Relaxed structures: Ca2Mg3Au2Ga

Films of Ca2Mg3Au2Ga with (010) faces were cut to different thicknesses. Each has the bulk's composition, and bare surfaces. Indices refer to the conventional cell of the ordered crystal (Cm). The in-plane lattice was held at the bulk's, and all atoms relaxed.

The (010) surface of Ca2Mg3Au2Ga (Cm), 4.4 Å film, relaxed in r2SCAN:
16
Lattice="7.9231 0.0088 0 -0.2629 10.4462 0 0 0 15.1779" pbc="T T F"
Mg 5.47 9.764 6.326
Ca 3.809 6.299 6.438
Mg 2.195 9.621 6.371
Mg 1.592 2.229 6.558
Ca 7.775 5.293 6.568
Au -0.116 8.342 6.59
Ga 6.272 2.085 6.914
Au 4.027 3.38 6.946
Au 3.896 8.603 8.232
Ga 6.141 7.308 8.263
Ca 7.907 0.07 8.61
Au 0.016 3.119 8.588
Mg 1.461 7.452 8.62
Ca 3.94 1.076 8.74
Mg 2.326 4.398 8.806
Mg 5.601 4.541 8.852

The (010) surface of Ca2Mg3Au2Ga (Cm), 4.4 Å film, relaxed in PBEsol:
16
Lattice="7.8817 -0.0005 0 -0.2738 10.3603 0 0 0 15.1779" pbc="T T F"
Mg 5.42 9.684 6.281
Mg 2.173 9.546 6.365
Ca 3.797 6.243 6.462
Mg 1.576 2.204 6.556
Ca 7.7 5.23 6.598
Au -0.14 8.264 6.577
Ga 6.259 2.068 6.861
Au 4.022 3.35 6.953
Au 3.885 8.53 8.225
Ga 6.122 7.248 8.317
Ca 7.837 0.05 8.579
Au -0.003 3.084 8.6
Mg 1.44 7.384 8.622
Ca 3.934 1.063 8.716
Mg 2.31 4.366 8.812
Mg 5.557 4.504 8.897

The (010) surface of Ca2Mg3Au2Ga (Cm), 6.5 Å film, relaxed in r2SCAN:
24
Lattice="7.9231 0.0088 0 -0.2629 10.4462 0 0 0 17.3558" pbc="T T F"
Mg 1.563 2.218 6.483
Ca -0.059 5.268 6.505
Ca 4.015 6.508 6.526
Mg 2.109 9.439 6.484
Mg 5.334 9.726 6.478
Au 4.038 3.446 6.654
Au 7.618 8.224 6.735
Ga 6.361 2.207 6.786
Ca 7.884 0.077 8.678
Ca 3.944 1.251 8.678
Au 0.101 3.104 8.678
Mg 2.44 4.39 8.678
Mg 5.573 4.372 8.678
Ga 6.155 7.222 8.678
Mg 1.444 7.386 8.678
Au 3.838 8.72 8.678
Ga 6.361 2.207 10.569
Au 7.618 8.224 10.621
Au 4.038 3.446 10.702
Ca 4.015 6.508 10.829
Mg 1.563 2.218 10.873
Ca -0.059 5.268 10.85
Mg 2.109 9.439 10.872
Mg 5.334 9.726 10.878

The (010) surface of Ca2Mg3Au2Ga (Cm), 6.5 Å film, relaxed in PBEsol:
24
Lattice="7.8817 -0.0005 0 -0.2738 10.3603 0 0 0 17.3558" pbc="T T F"
Mg 1.56 2.187 6.486
Ca -0.069 5.214 6.508
Ca 4 6.453 6.53
Mg 2.082 9.365 6.497
Mg 5.288 9.657 6.491
Au 4.023 3.412 6.655
Au 7.553 8.139 6.736
Ga 6.33 2.179 6.793
Ca 7.846 0.057 8.678
Ca 3.923 1.243 8.678
Au 0.094 3.082 8.678
Mg 5.542 4.35 8.678
Mg 2.43 4.367 8.678
Ga 6.104 7.164 8.678
Mg 1.419 7.301 8.678
Au 3.807 8.632 8.678
Ga 6.33 2.179 10.563
Au 7.553 8.139 10.62
Au 4.023 3.412 10.7
Ca -0.069 5.214 10.848
Ca 4 6.453 10.826
Mg 1.56 2.187 10.87
Mg 2.082 9.365 10.859
Mg 5.288 9.657 10.865

The (010) surface of Ca2Mg3Au2Ga (Cm), 8.7 Å film, relaxed in r2SCAN:
32
Lattice="7.9231 0.0088 0 -0.2629 10.4462 0 0 0 19.5337" pbc="T T F"
Mg 5.356 9.854 6.396
Mg 1.518 2.243 6.521
Mg 2.096 9.51 6.482
Ca 7.781 5.218 6.597
Ca 4.069 6.448 6.589
Ga 6.406 2.274 6.69
Au 4.051 3.437 6.662
Au 7.58 8.24 6.685
Au 3.869 8.748 8.511
Mg 1.434 7.418 8.634
Ca 7.916 0.059 8.664
Ca 4.029 1.301 8.71
Mg 2.401 4.299 8.709
Ga 6.224 7.249 8.723
Au 0.009 3.018 8.792
Mg 5.498 4.275 8.815
Au -0.122 8.241 10.742
Mg 5.367 9.498 10.719
Ga 6.356 2.025 10.811
Ca 3.897 6.525 10.824
Mg 2.27 9.522 10.824
Mg 1.566 2.195 10.899
Ca 7.784 5.282 10.87
Au 4 3.525 11.022
Au 7.712 3.017 12.849
Ga 6.275 7.497 12.844
Ca 4.2 1.225 12.945
Au 3.919 8.66 12.872
Ca 7.65 10.441 12.937
Mg 1.386 7.466 13.012
Mg 2.227 4.287 13.051
Mg 5.487 4.631 13.138

The (010) surface of Ca2Mg3Au2Ga (Cm), 8.7 Å film, relaxed in PBEsol:
32
Lattice="7.8817 -0.0005 0 -0.2738 10.3603 0 0 0 19.5337" pbc="T T F"
Mg 5.308 9.774 6.409
Mg 1.525 2.206 6.529
Mg 2.065 9.428 6.496
Ca 7.735 5.158 6.607
Ca 4.066 6.407 6.59
Ga 6.365 2.24 6.706
Au 4.034 3.415 6.666
Au 7.508 8.142 6.699
Au 3.84 8.662 8.527
Mg 1.419 7.334 8.644
Ca 7.877 0.033 8.663
Ca 4.005 1.295 8.708
Mg 2.386 4.282 8.714
Au 0 2.991 8.784
Mg 5.465 4.269 8.817
Ga 6.175 7.182 8.751
Au -0.137 8.171 10.75
Mg 5.328 9.449 10.717
Ga 6.312 2.002 10.783
Ca 3.868 6.475 10.825
Mg 2.249 9.463 10.82
Mg 1.556 2.153 10.889
Ca 7.741 5.213 10.87
Au 3.976 3.482 11.006
Au 7.645 2.962 12.834
Ga 6.228 7.42 12.828
Ca 4.203 1.226 12.944
Au 3.897 8.595 12.868
Ca 7.599 10.339 12.927
Mg 2.202 4.248 13.038
Mg 1.388 7.386 13.005
Mg 5.444 4.594 13.125

The (010) surface of Ca2Mg3Au2Ga (Cm), 10.9 Å film, relaxed in r2SCAN:
40
Lattice="7.9231 0.0088 0 -0.2629 10.4462 0 0 0 21.7116" pbc="T T F"
Mg 5.341 9.862 6.385
Mg 1.533 2.195 6.538
Mg 2.097 9.516 6.541
Au 4.049 3.432 6.634
Ca -0.12 5.242 6.575
Ca 4.069 6.487 6.593
Ga 6.375 2.217 6.696
Au 7.575 8.266 6.709
Mg 2.404 4.327 8.648
Au 3.889 8.732 8.575
Ca 7.84 0.042 8.73
Ca 4.059 1.29 8.732
Au -0.003 3.034 8.709
Ga 6.244 7.234 8.739
Mg 1.41 7.437 8.695
Mg 5.512 4.327 8.754
Ga 6.404 2.132 10.856
Mg 1.542 2.259 10.856
Au 3.979 3.54 10.856
Ca -0.07 5.234 10.856
Ca 3.959 6.541 10.856
Au -0.185 8.203 10.856
Mg 2.246 9.495 10.856
Mg 5.305 9.477 10.856
Ca 7.84 0.042 12.981
Ca 4.059 1.29 12.98
Au -0.003 3.034 13.002
Mg 5.512 4.327 12.958
Ga 6.244 7.234 12.972
Mg 1.41 7.437 13.017
Mg 2.404 4.327 13.064
Au 3.889 8.732 13.137
Ga 6.375 2.217 15.016
Au 7.575 8.266 15.003
Au 4.049 3.432 15.078
Ca -0.12 5.242 15.136
Ca 4.069 6.487 15.119
Mg 1.533 2.195 15.174
Mg 2.097 9.516 15.171
Mg 5.341 9.862 15.327

The (010) surface of Ca2Mg3Au2Ga (Cm), 10.9 Å film, relaxed in PBEsol:
40
Lattice="7.8817 -0.0005 0 -0.2738 10.3603 0 0 0 21.7116" pbc="T T F"
Mg 5.295 9.777 6.397
Mg 1.537 2.165 6.555
Au 4.034 3.408 6.65
Ca -0.13 5.189 6.589
Ca 4.066 6.437 6.601
Mg 2.067 9.433 6.561
Ga 6.339 2.193 6.708
Au 7.505 8.168 6.721
Au 3.864 8.65 8.586
Ca 7.797 0.018 8.73
Ca 4.042 1.283 8.734
Au -0.015 3.003 8.719
Mg 2.386 4.308 8.663
Mg 1.396 7.355 8.703
Mg 5.479 4.314 8.771
Ga 6.198 7.175 8.767
Ga 6.364 2.097 10.856
Mg 1.533 2.206 10.856
Au 3.952 3.496 10.856
Ca -0.068 5.179 10.856
Ca 3.932 6.496 10.856
Au -0.207 8.131 10.856
Mg 2.217 9.431 10.856
Mg 5.263 9.439 10.856
Mg 5.479 4.314 12.94
Ga 6.198 7.175 12.945
Ca 7.797 0.018 12.981
Ca 4.042 1.283 12.978
Au -0.015 3.003 12.992
Mg 2.386 4.308 13.049
Mg 1.396 7.355 13.008
Au 3.864 8.65 13.125
Ga 6.339 2.193 15.004
Au 7.505 8.168 14.991
Au 4.034 3.408 15.062
Ca -0.13 5.189 15.123
Ca 4.066 6.437 15.111
Mg 1.537 2.165 15.156
Mg 2.067 9.433 15.151
Mg 5.295 9.777 15.314
